Relaxed structures: MoSi2C3

A uniaxial stress strained MoSi2C3 along [100]. Positive strain is tensile. Indices refer to the conventional cell of the ordered crystal (Imm2). The atoms and the rest of the lattice relaxed, so that the only stress is the imposed one.

MoSi2C3 (Imm2), -0.75% uniaxial strain along [100], relaxed in PBE (GPAW):
{"group": "Imm2", "cell": {"a": 3.03, "b": 9.661, "c": 4.642}, "sites": [["C", "2b", 0, 0.5, 0.0392], ["C", "4d", 0, 0.1803, 0.9917], ["Mo", "2a", 0, 0, 0.2227], ["Si", "4d", 0, 0.3325, 0.2523]]}

MoSi2C3 (Imm2), -1.5% uniaxial strain along [100], relaxed in PBE (GPAW):
{"group": "Imm2", "cell": {"a": 3.007, "b": 9.669, "c": 4.653}, "sites": [["C", "2b", 0, 0.5, 0.9599], ["C", "4d", 0, 0.1805, 0.0077], ["Mo", "2a", 0, 0, 0.7783], ["Si", "4d", 0, 0.3325, 0.7482]]}

MoSi2C3 (Imm2), -2.25% uniaxial strain along [100], relaxed in PBE (GPAW):
{"group": "Imm2", "cell": {"a": 2.984, "b": 9.672, "c": 4.665}, "sites": [["C", "2b", 0, 0.5, 0.0408], ["C", "4d", 0, 0.1806, 0.9927], ["Mo", "2a", 0, 0, 0.2209], ["Si", "4d", 0, 0.3324, 0.2514]]}

MoSi2C3 (Imm2), -2.25% uniaxial strain along [100], other dimensions held, relaxed in PBE (GPAW):
{"group": "Imm2", "cell": {"a": 2.984, "b": 9.653, "c": 4.632}, "sites": [["C", "2b", 0, 0.5, 0.9589], ["C", "4d", 0, 0.1809, 0.0073], ["Mo", "2a", 0, 0, 0.7794], ["Si", "4d", 0, 0.3325, 0.7485]]}
